MoCoGa (F-43m)

The starting structure is a calculated one from the Alexandria database (agm001238613).

Method
Structure relaxed by r2SCAN in our DFT code. Also run on that structure: the hybrid HSE06 (VASP). Relaxed separately: PBEsol (our DFT code) and the machine-learned potential MACE-MPA-0.

Computing times, on virtual CPUs of a shared AMD EPYC server
Method | k-points | One run
r2SCAN (our DFT code) | 9×9×9 | 21 s on 1 CPU
r2SCAN (VASP) | 9×9×9 | not given
PBEsol (our DFT code) | 9×9×9 | 12 s on 1 CPU
mBEEF (VASP) | 9×9×9 | not given
r2SCAN+rVV10 (our DFT code) | 9×9×9 | 39 s on 1 CPU
HISS (our DFT code) | 4×4×4 | 24 s on 1 CPU
HSE06 (VASP) | 4×4×4 | not given
MACE-MPA-0 | n/a | under 1 s on 1 CPU
One run is the wall time to compute the 3-atom cell from scratch, at fixed geometry with those k-points, plus any analysis of its bands, orbitals and charges, which differs between methods. Semilocal runs correct the energies, forces and stresses of HISS (our DFT code) and HSE06 (VASP) for a coarse k-mesh, and a single run's time leaves them out.

The properties listed below are for a state with no moment on Co. The HSE06 k-mesh is coarse, which can put its gap about 0.1 eV off.

Properties
Property | Method and value
Band gap (eV) | r2SCAN gives 0.07, HSE06 gives 0.32, PBEsol gives 0.00
Formation energy (eV/atom) | r2SCAN gives −0.092, PBEsol gives −0.150, MACE-MPA-0 gives −0.026
Volume per atom (Å³) | r2SCAN gives 14.49, PBEsol gives 14.31, MACE-MPA-0 gives 15.04
Bulk modulus (GPa) | PBEsol gives 204, MACE-MPA-0 gives 187
Harmonic-mean electron mass (m_e) | HSE06 gives 0.049
Harmonic-mean hole mass (m_e) | HSE06 gives 0.08
Shear modulus (GPa) | PBEsol gives 96, MACE-MPA-0 gives 64
Debye temperature from elasticity (K) | PBEsol gives 455, MACE-MPA-0 gives 376
Highest TO phonon at Γ (cm⁻¹) | PBEsol gives 290, MACE-MPA-0 gives 203

The hybrid HISS in our DFT code disagrees on the band gap, giving 0.64 eV.

Stability
At 0 K, PBEsol finds no imaginary vibration at the zone centre.

Structure
Cubic, F-43m (No. 216), with a = 5.581 Å
Co 4c (1/4, 1/4, 1/4)
Ga 4b (0, 0, 1/2)
Mo 4a (0, 0, 0)